Orthorhombic TiAuZnSi from first principles

TiAuZnSi was derived from TiAuZnGa (Pmmm) by replacing Ga by Si.

Structure relaxed by r2SCAN in our DFT code. Also run on that structure: RPA@r2SCAN (VASP). Relaxed separately: the hybrid HSE06 (our DFT code) and PBEsol (our DFT code).

Computing times, on virtual CPUs of a shared Intel Xeon server
Method | k-points | One run
r2SCAN (our DFT code) | 9×9×9 | 57 s on 1 CPU
PBEsol (our DFT code) | 9×9×9 | 27 s on 1 CPU
r2SCAN+SOC (our DFT code) | 9×9×9 | 84 s on 1 CPU
HSE06 (our DFT code) | 7×7×7 | 47 s on 2 CPUs
RPA@r2SCAN (VASP) | n/a | not given
One run is the wall time to compute the 4-atom cell from scratch, at fixed geometry with those k-points, plus any analysis of its bands, orbitals and charges, which differs between methods. The RPA's time for a cell covers about twenty starts of its program, on the primitive cell and several k-meshes, which count as one run.

The RPA's numerical error is about 5 meV per atom in a crystal with a clear gap and 15 in one without, or at times three times that, so it doesn't resolve smaller differences. HSE06 tends to make a metal's bands too wide and its moments too large, so a GGA is often nearer to measurement. The density of states is a broadened average over interpolated bands, and can be 20% or more from the value at the Fermi level itself.

The crystal is orthorhombic, Pmmm (No. 47), with a = 3.734 Å, b = 3.816 Å, c = 4.253 Å. Its sites are Ti 1a (0, 0, 0); Zn 1d (1/2, 0, 1/2); Si 1f (1/2, 1/2, 0); Au 1g (0, 1/2, 1/2).

Property | Method and value
Formation energy (eV/atom) | r2SCAN gives −0.345, HSE06 gives −0.346, PBEsol gives −0.406, RPA@r2SCAN gives −0.310
Volume per atom (Å³) | r2SCAN gives 15.15, HSE06 gives 15.22, PBEsol gives 14.87
Bulk modulus (GPa) | HSE06 gives 138, PBEsol gives 145
Density of states at E_F (states/eV per atom) | r2SCAN gives 0.37, HSE06 gives 0.29, PBEsol gives 0.39
Shear modulus (GPa) | HSE06 gives 58, PBEsol gives 60
Debye temperature from elasticity (K) | HSE06 gives 338, PBEsol gives 342

It has no band gap in r2SCAN, and the states at the Fermi level are mainly Ti d. It has none in HSE06 either.

At 0 K, r2SCAN finds no imaginary vibration at the zone centre, though the machine-learned potential PET-OMAD-S finds it unstable, with imaginary vibration in a supercell of 32 atoms (down to 26i cm⁻¹).